Relaxed structures: La2CuAl7

In La2CuAl7, one Cu atom in 4 was replaced by Fe or Ag. All runs used one cell of 40 atoms, in which the atoms and the lattice relaxed.

La2CuAl7 (P4mm), relaxed in r2SCAN:
{"group": "P4mm", "cell": {"a": 4.313, "c": 10.935}, "sites": [["Al", "1a", 0, 0, 0.385], ["Al", "1a", 0, 0, 0.619], ["Al", "1b", 0.5, 0.5, 0.0981], ["Al", "2c", 0, 0.5, 0.2453], ["Al", "2c", 0, 0.5, 0.7628], ["Cu", "1b", 0.5, 0.5, 0.8769], ["La", "1a", 0, 0, 0.0012], ["La", "1b", 0.5, 0.5, 0.5036]]}

La2CuAl7 (P4mm), relaxed in PBEsol:
{"group": "P4mm", "cell": {"a": 4.277, "c": 10.887}, "sites": [["Al", "1a", 0, 0, 0.3861], ["Al", "1a", 0, 0, 0.6187], ["Al", "1b", 0.5, 0.5, 0.0962], ["Al", "2c", 0, 0.5, 0.2448], ["Al", "2c", 0, 0.5, 0.7638], ["Cu", "1b", 0.5, 0.5, 0.877], ["La", "1a", 0, 0, 0.0013], ["La", "1b", 0.5, 0.5, 0.5036]]}

Fe substituting for Cu in La2CuAl7 (P4mm), 1 in 4, relaxed in r2SCAN:
{"group": "I4mm", "cell": {"a": 8.632, "c": 21.831}, "sites": [["Al", "2a", 0, 0, 0.2061], ["Al", "2a", 0, 0, 0.702], ["Al", "4b", 0, 0.5, 0.2016], ["Al", "8c", 0.2494, 0.2494, 0.0576], ["Al", "8c", 0.2498, 0.2498, 0.9404], ["Al", "8d", 0, 0.2424, 0.3669], ["Al", "8d", 0, 0.2476, 0.1282], ["Al", "8d", 0, 0.2498, 0.8687], ["Al", "8d", 0, 0.2501, 0.6272], ["Cu", "2a", 0, 0, 0.8121], ["Cu", "4b", 0, 0.5, 0.313], ["Fe", "2a", 0, 0, 0.3136], ["La", "2a", 0, 0, 0.4926], ["La", "2a", 0, 0, 0.9977], ["La", "4b", 0, 0.5, 0.4958], ["La", "8c", 0.2476, 0.2476, 0.2497]]}

Fe substituting for Cu in La2CuAl7 (P4mm), 1 in 4, relaxed in PBEsol:
{"group": "I4mm", "cell": {"a": 8.566, "c": 21.702}, "sites": [["Al", "2a", 0, 0, 0.2064], ["Al", "2a", 0, 0, 0.703], ["Al", "4b", 0, 0.5, 0.2025], ["Al", "8c", 0.2496, 0.2496, 0.0571], ["Al", "8c", 0.25, 0.25, 0.4405], ["Al", "8d", 0, 0.2431, 0.3663], ["Al", "8d", 0, 0.2479, 0.1283], ["Al", "8d", 0, 0.25, 0.6275], ["Al", "8d", 0, 0.2501, 0.8683], ["Cu", "2a", 0, 0, 0.8124], ["Cu", "4b", 0, 0.5, 0.313], ["Fe", "2a", 0, 0, 0.3133], ["La", "2a", 0, 0, 0.4931], ["La", "2a", 0, 0, 0.998], ["La", "4b", 0, 0.5, 0.4963], ["La", "8c", 0.2478, 0.2478, 0.2495]]}

Ag substituting for Cu in La2CuAl7 (P4mm), 1 in 4, relaxed in r2SCAN:
{"group": "I4mm", "cell": {"a": 8.654, "c": 21.942}, "sites": [["Ag", "2a", 0, 0, 0.3128], ["Al", "2a", 0, 0, 0.1969], ["Al", "2a", 0, 0, 0.7008], ["Al", "4b", 0, 0.5, 0.2003], ["Al", "8c", 0.2486, 0.2486, 0.941], ["Al", "8c", 0.2494, 0.2494, 0.5576], ["Al", "8d", 0, 0.2494, 0.6271], ["Al", "8d", 0, 0.2503, 0.8684], ["Al", "8d", 0, 0.2525, 0.1266], ["Al", "8d", 0, 0.2622, 0.3712], ["Cu", "2a", 0, 0, 0.8114], ["Cu", "4b", 0, 0.5, 0.3102], ["La", "2a", 0, 0, 0.4963], ["La", "2a", 0, 0, 0.9997], ["La", "4b", 0, 0.5, 0.4993], ["La", "8c", 0.2487, 0.2487, 0.7487]]}

Ag substituting for Cu in La2CuAl7 (P4mm), 1 in 4, relaxed in PBEsol:
{"group": "I4mm", "cell": {"a": 8.581, "c": 21.844}, "sites": [["Ag", "2a", 0, 0, 0.3129], ["Al", "2a", 0, 0, 0.198], ["Al", "2a", 0, 0, 0.7017], ["Al", "4b", 0, 0.5, 0.2012], ["Al", "8c", 0.2482, 0.2482, 0.9411], ["Al", "8c", 0.2494, 0.2494, 0.5571], ["Al", "8d", 0, 0.2494, 0.6274], ["Al", "8d", 0, 0.2502, 0.8678], ["Al", "8d", 0, 0.2524, 0.1269], ["Al", "8d", 0, 0.2617, 0.3709], ["Cu", "2a", 0, 0, 0.8113], ["Cu", "4b", 0, 0.5, 0.3101], ["La", "2a", 0, 0, 0.4963], ["La", "2a", 0, 0, 0.9997], ["La", "4b", 0, 0.5, 0.4991], ["La", "8c", 0.2488, 0.2488, 0.7487]]}
